Relaxed structures: In2S3

In In2S3, one In atom in 12 was replaced by Ge or Hg. All runs used one cell of 30 atoms, in which the atoms and the lattice relaxed.

Ge substituting for In in In2S3 (R-3c), 1 in 12, spin-polarized, relaxed in PBEsol (Quantum ESPRESSO):
30
Lattice="-6.5475 0 0 3.2738 5.6703 0 0 0 -17.586" pbc="T T T"
In 0 3.78 -17.201
S -4.242 0.201 -16.098
S -1.327 1.896 -16.098
S -4.253 3.573 -16.098
In 0 0 -15.025
In -3.274 1.89 -14.25
S -1.934 0.007 -13.149
S -5.574 1.671 -13.149
S -2.313 3.992 -13.149
In 0 3.78 -12.057
Ge 0 0 -11.427
S -0.921 2.012 -10.264
S 1.991 3.866 -10.264
S -1.07 5.462 -10.264
In -3.274 1.89 -9.222
In 0 3.78 -8.413
S -2.308 0.21 -7.347
S -5.212 1.894 -7.347
S -2.301 3.567 -7.347
In 0 0 -6.273
In -3.274 1.89 -5.486
S -0.97 1.686 -4.408
S 2.299 3.987 -4.408
S -1.328 5.668 -4.408
In 0 3.78 -3.321
In 0 0 -2.556
S 0.974 2.093 -1.461
S -1.948 3.781 -1.461
S 0.974 5.467 -1.461
In -3.274 1.89 -0.377

Hg substituting for In in In2S3 (R-3c), 1 in 12, relaxed in PBEsol (Quantum ESPRESSO):
30
Lattice="-6.5677 0 0 3.2839 5.6878 0 0 0 -17.643" pbc="T T T"
In 0 3.792 -17.252
S -4.275 0.205 -16.195
S -1.324 1.883 -16.195
S -4.253 3.6 -16.195
In 0 0 -15.051
In -3.284 1.896 -14.348
S -1.96 0.018 -13.245
S -5.572 1.688 -13.245
S -2.32 3.981 -13.245
In 0 3.792 -12.222
Hg 0 0 -11.227
S -0.991 2.164 -10.3
S 1.905 3.747 -10.3
S -0.914 5.464 -10.3
In -3.284 1.896 -9.207
In 0 3.792 -8.426
S -2.301 0.208 -7.345
S -5.237 1.889 -7.345
S -2.313 3.591 -7.345
In 0 0 -6.255
In -3.284 1.896 -5.494
S -4.615 0.001 -4.405
S -0.978 1.691 -4.405
S -4.259 3.996 -4.405
In 0 3.792 -3.326
In 0 0 -2.548
S 0.975 2.103 -1.474
S -1.95 3.792 -1.474
S 0.975 5.481 -1.474
In -3.284 1.896 -0.395
